Zr4NiCu (P4/mcc)

The starting structure is a calculated one from the Alexandria database (agm003752872).

Our DFT code relaxed the cell in r2SCAN, with our DFT code's soft PAW datasets, plane waves to 500 eV, Gaussian smearing of 0.1 eV. That geometry also served for the hybrid HSE06 (our DFT code) and the hybrid HISS+SOC (our DFT code). A copy was also relaxed with PBEsol (our DFT code).

Computing times, on virtual CPUs of a shared AMD EPYC server
Method | k-points | One run
r2SCAN (our DFT code) | 5×5×6 | 73 s on 1 CPU
r2SCAN (VASP) | 5×5×6 | not given
PBEsol (our DFT code) | 5×5×6 | 36 s on 1 CPU
MS0 (VASP) | 5×5×6 | not given
r2SCAN (our DFT code, second run) | 5×5×6 | 53 s on 1 CPU
HSE06 (our DFT code) | 5×5×6 | 2 min on 8 CPUs
HISS+SOC (our DFT code) | 5×5×6 | 6.6 min on 16 CPUs
One run is the wall time to compute the 12-atom cell from scratch, at fixed geometry with those k-points, plus any analysis of its bands, orbitals and charges, which differs between methods.

The properties listed below are for a state with no moment on Ni. HSE06 tends to make a metal's bands too wide and its moments too large, so a GGA is often nearer to measurement. HISS+SOC tends to make a metal's bands too wide and its moments too large, so a GGA is often nearer to measurement. HISS is a doubly range-separated hybrid on PBE, with exact exchange only at middle range. The density of states is a broadened average over interpolated bands, and can be 20% or more from the value at the Fermi level itself.

{"space_group": "P4/mcc (No. 124)", "abc_angstrom": [6.582, 6.582, 5.171], "angles": [90, 90, 90], "sites": [["Ni", "2a", 0, 0, 0.25], ["Cu", "2c", 0.5, 0.5, 0.25], ["Zr", "8m", 0.1563, 0.3344, 0]]}

Property | Method and value
Formation energy (eV/atom) | r2SCAN gives −0.219, PBEsol gives −0.245
Volume per atom (Å³) | r2SCAN gives 18.67, PBEsol gives 18.02
Bulk modulus (GPa) | PBEsol gives 123
Density of states within 0.4 eV of E_F (states/eV per atom) | r2SCAN gives 1.12, HSE06 gives 0.87, PBEsol gives 1.16, HISS+SOC gives 0.82
Shear modulus (GPa) | PBEsol gives 24
Debye temperature from elasticity (K) | PBEsol gives 230
Highest phonon at Γ (cm⁻¹) | PBEsol gives 235

It has no band gap in r2SCAN, and the states at the Fermi level are mainly Zr d. It has none in HSE06 or HISS+SOC either.

At 0 K, PBEsol finds no imaginary vibration at the zone centre, though the machine-learned potential PET-OMat-S finds almost no stiffness against one strain.